Relaxed structures: WN

In WN, every W atom was replaced by Ti, Mo or Ta. Each began in the structure of WN, and the atoms and the lattice relaxed within its symmetry.

WN (Pm-3m), relaxed in SCAN (VASP):
{"group": "Pm-3m", "cell": {"a": 4.084}, "sites": [["N", "3d", 0, 0, 0.5], ["W", "3c", 0, 0.5, 0.5]]}

WN (Pm-3m), relaxed in mBEEF (VASP):
{"group": "Pm-3m", "cell": {"a": 4.078}, "sites": [["N", "3d", 0, 0, 0.5], ["W", "3c", 0, 0.5, 0.5]]}

TiN (Pm-3m), spin-polarized, relaxed in r2SCAN (our DFT code):
{"group": "Pm-3m", "cell": {"a": 4.118}, "sites": [["N", "3d", 0, 0, 0.5], ["Ti", "3c", 0, 0.5, 0.5]]}

TiN (Pm-3m), spin-polarized, relaxed in PBEsol (our DFT code):
{"group": "Pm-3m", "cell": {"a": 4.087}, "sites": [["N", "3d", 0, 0, 0.5], ["Ti", "3c", 0, 0.5, 0.5]]}

TiN (Pm-3m), spin-polarized, relaxed in LDA (Quantum ESPRESSO):
{"group": "Pm-3m", "cell": {"a": 4.056}, "sites": [["N", "3d", 0, 0, 0.5], ["Ti", "3c", 0, 0.5, 0.5]]}

TiN (Pm-3m), spin-polarized, relaxed in HSE06 (our DFT code):
{"group": "Pm-3m", "cell": {"a": 4.1}, "sites": [["N", "3d", 0, 0, 0.5], ["Ti", "3c", 0, 0.5, 0.5]]}

MoN (Pm-3m), relaxed in LDA (Quantum ESPRESSO):
{"group": "Pm-3m", "cell": {"a": 4.051}, "sites": [["Mo", "3c", 0, 0.5, 0.5], ["N", "3d", 0, 0, 0.5]]}

MoN (Pm-3m), relaxed in SCAN (VASP):
{"group": "Pm-3m", "cell": {"a": 4.089}, "sites": [["Mo", "3c", 0, 0.5, 0.5], ["N", "3d", 0, 0, 0.5]]}

MoN (Pm-3m), relaxed in mBEEF (VASP):
{"group": "Pm-3m", "cell": {"a": 4.077}, "sites": [["Mo", "3c", 0, 0.5, 0.5], ["N", "3d", 0, 0, 0.5]]}

TaN (Pm-3m), relaxed in SCAN (VASP):
{"group": "Pm-3m", "cell": {"a": 4.215}, "sites": [["N", "3d", 0, 0, 0.5], ["Ta", "3c", 0, 0.5, 0.5]]}

TaN (Pm-3m), relaxed in mBEEF (VASP):
{"group": "Pm-3m", "cell": {"a": 4.203}, "sites": [["N", "3d", 0, 0, 0.5], ["Ta", "3c", 0, 0.5, 0.5]]}

TaN (Pm-3m), relaxed in HSE06 (our DFT code):
{"group": "Pm-3m", "cell": {"a": 4.22}, "sites": [["N", "3d", 0, 0, 0.5], ["Ta", "3c", 0, 0.5, 0.5]]}

TaN (Pm-3m), held on the lattice of WN, relaxed in LDA (Quantum ESPRESSO):
{"group": "Pm-3m", "cell": {"a": 4.07}, "sites": [["N", "3d", 0, 0, 0.5], ["Ta", "3c", 0, 0.5, 0.5]]}

TaN (Pm-3m), held on the lattice of WN, relaxed in SCAN (VASP):
{"group": "Pm-3m", "cell": {"a": 4.084}, "sites": [["N", "3d", 0, 0, 0.5], ["Ta", "3c", 0, 0.5, 0.5]]}

TaN (Pm-3m), held on the lattice of WN, relaxed in mBEEF (VASP):
{"group": "Pm-3m", "cell": {"a": 4.078}, "sites": [["N", "3d", 0, 0, 0.5], ["Ta", "3c", 0, 0.5, 0.5]]}

TaN (Pm-3m), held on the lattice of WN, relaxed in HSE06 (our DFT code):
{"group": "Pm-3m", "cell": {"a": 4.084}, "sites": [["N", "3d", 0, 0, 0.5], ["Ta", "3c", 0, 0.5, 0.5]]}
